Relaxed structures: ZrVSe4

Films of ZrVSe4 with (010) faces were cut to different thicknesses. Each has the bulk's composition, and bare surfaces. Indices refer to the conventional cell of the ordered crystal (Pc). The in-plane lattice was held at the bulk's, and all atoms relaxed.

The (010) surface of ZrVSe4 (Pc), 6.3 Å film, spin-polarized, relaxed in PBEsol:
12
Lattice="6.5412 0.0003 0 -1.0199 6.1541 0 0 0 19.0976" pbc="T T F"
Se 2.411 6.082 6.351
Se -0.296 2.478 7.101
V 4.283 1.38 7.965
Zr 1.197 4.397 8.018
Se 3.52 3.577 8.678
Se 2.178 0.55 9.256
Se 5.449 0.55 9.842
Se 0.25 3.577 10.42
V 1.012 1.38 11.133
Zr 4.467 4.397 11.08
Se 2.975 2.478 11.997
Se -0.86 6.082 12.747

The (010) surface of ZrVSe4 (Pc), 12.6 Å film, spin-polarized, relaxed in PBEsol:
24
Lattice="6.5412 0.0003 0 -1.0199 6.1541 0 0 0 25.4187" pbc="T T F"
Se 5.706 2.936 6.66
Se 3.158 5.819 6.83
Zr 1.206 4.351 7.732
V 4.4 1.656 8.347
Se 2.001 0.697 8.6
Se 2.87 3.349 9.558
Se -0.428 3.412 9.62
Se 5.482 0.463 10.063
V 1.08 1.74 10.745
Zr 4.498 4.324 11.582
Se 0.35 5.698 11.879
Se 2.805 2.481 12.581
Se 6.076 2.482 12.837
Se 3.621 5.698 13.54
Zr 1.227 4.324 13.837
V 4.35 1.74 14.674
Se 2.212 0.463 15.356
Se 2.842 3.412 15.799
Se -0.401 3.349 15.861
Se 5.271 0.697 16.819
V 1.129 1.656 17.072
Zr 4.476 4.351 17.686
Se -0.112 5.819 18.589
Se 2.435 2.936 18.759

The (010) surface of ZrVSe4 (Pc), 19.0 Å film, spin-polarized, relaxed in PBEsol:
36
Lattice="6.5412 0.0003 0 -1.0199 6.1541 0 0 0 31.7398" pbc="T T F"
Se 5.682 2.949 6.655
Se 3.128 5.833 6.817
Zr 1.187 4.361 7.728
V 4.383 1.67 8.34
Se 1.986 0.703 8.606
Se -0.439 3.424 9.621
Se 2.853 3.354 9.552
Se 5.482 0.475 10.027
V 1.061 1.744 10.758
Zr 4.478 4.332 11.573
Se 0.289 5.71 11.906
Se 2.785 2.512 12.592
Se 6.056 2.502 12.839
Se 3.514 5.764 13.424
Zr 1.219 4.338 13.864
V 4.317 1.757 14.716
Se 2.21 0.523 15.304
Se -0.5 3.439 15.788
Se 2.771 3.439 15.952
Se 5.481 0.523 16.436
V 1.047 1.757 17.024
Zr 4.49 4.338 17.875
Se 0.243 5.764 18.316
Se 2.785 2.502 18.901
Se 6.056 2.512 19.148
Se 3.56 5.71 19.834
Zr 1.207 4.331 20.167
V 4.332 1.744 20.982
Se 2.211 0.474 21.713
Se 2.832 3.424 22.119
Se -0.418 3.354 22.187
Se 5.256 0.704 23.134
V 1.112 1.67 23.4
Zr 4.458 4.361 24.012
Se -0.143 5.833 24.923
Se 2.411 2.949 25.085
